Relaxed structures: PbO2

Biaxial strain was applied to PbO2 in the (100) plane. Positive strain is tensile. The atoms and the rest of the lattice relaxed, so that the only stress is the imposed one.

PbO2 (Pbcn), -1% biaxial strain in the (100) plane, relaxed in PBEsol (VASP):
{"group": "Pbcn", "cell": {"a": 5.127, "b": 5.87, "c": 5.426}, "sites": [["O", "8d", 0.2355, 0.413, 0.9336], ["Pb", "4c", 0, 0.3123, 0.25]]}

PbO2 (Pbcn), -1% biaxial strain in the (100) plane, relaxed in LDA (SIESTA) (doubtful: it relaxed to a cell whose proportions differ from the given one's by over 8%):
{"group": "Pbcn", "cell": {"a": 5.306, "b": 5.514, "c": 5.27}, "sites": [["O", "8d", 0.248, 0.4519, 0.985], ["Pb", "4c", 0, 0.2604, 0.25]]}

PbO2 (Pbcn), +1% biaxial strain in the (100) plane, relaxed in PBEsol (VASP):
{"group": "Pbcn", "cell": {"a": 5.013, "b": 5.988, "c": 5.535}, "sites": [["O", "8d", 0.2347, 0.4054, 0.9287], ["Pb", "4c", 0, 0.3232, 0.25]]}

PbO2 (Pbcn), +1% biaxial strain in the (100) plane, relaxed in LDA (SIESTA) (doubtful: it relaxed to a cell whose proportions differ from the given one's by over 8%):
{"group": "Pbcn", "cell": {"a": 5.236, "b": 5.625, "c": 5.377}, "sites": [["O", "8d", 0.2453, 0.4425, 0.9641], ["Pb", "4c", 0, 0.2789, 0.25]]}

PbO2 (Pbcn), +2% biaxial strain in the (100) plane, relaxed in PBEsol (VASP):
{"group": "Pbcn", "cell": {"a": 4.951, "b": 6.047, "c": 5.59}, "sites": [["O", "8d", 0.2346, 0.402, 0.927], ["Pb", "4c", 0, 0.328, 0.25]]}

PbO2 (Pbcn), +2% biaxial strain in the (100) plane, relaxed in LDA (SIESTA) (doubtful: it relaxed to a cell whose proportions differ from the given one's by over 8%):
{"group": "Pbcn", "cell": {"a": 5.197, "b": 5.681, "c": 5.43}, "sites": [["O", "8d", 0.2443, 0.4376, 0.9572], ["Pb", "4c", 0, 0.2865, 0.25]]}

PbO2 (Pbcn), +2% biaxial strain in the (100) plane, other dimensions held, relaxed in PBEsol (VASP):
{"group": "Pbcn", "cell": {"a": 5.072, "b": 6.047, "c": 5.59}, "sites": [["O", "8d", 0.2319, 0.4013, 0.9266], ["Pb", "4c", 0, 0.3265, 0.25]]}

PbO2 (Pbcn), +2% biaxial strain in the (100) plane, other dimensions held, relaxed in LDA (SIESTA) (doubtful: it relaxed to a cell whose proportions differ from the given one's by over 8%):
{"group": "Pbcn", "cell": {"a": 5.272, "b": 5.681, "c": 5.43}, "sites": [["O", "8d", 0.2433, 0.4369, 0.9571], ["Pb", "4c", 0, 0.2861, 0.25]]}
